Relaxed structures: Sr2RhO4

Hydrostatic pressure was applied to Sr2RhO4. The atoms and the lattice relaxed at each pressure.

Sr2RhO4 (I4/mmm), at 3 GPa, spin-polarized, relaxed in PBE (VASP):
{"group": "I4/mmm", "cell": {"a": 3.898, "c": 12.645}, "sites": [["O", "4c", 0, 0.5, 0], ["O", "4e", 0, 0, 0.1628], ["Rh", "2a", 0, 0, 0], ["Sr", "4e", 0, 0, 0.3541]]}

Sr2RhO4 (I4/mmm), at 6 GPa, spin-polarized, relaxed in PBE (VASP):
{"group": "I4/mmm", "cell": {"a": 3.872, "c": 12.551}, "sites": [["O", "4c", 0, 0.5, 0], ["O", "4e", 0, 0, 0.1632], ["Rh", "2a", 0, 0, 0], ["Sr", "4e", 0, 0, 0.354]]}

Sr2RhO4 (I4/mmm), at 9 GPa, spin-polarized, relaxed in PBE (VASP):
{"group": "I4/mmm", "cell": {"a": 3.849, "c": 12.466}, "sites": [["O", "4c", 0, 0.5, 0], ["O", "4e", 0, 0, 0.1637], ["Rh", "2a", 0, 0, 0], ["Sr", "4e", 0, 0, 0.3539]]}
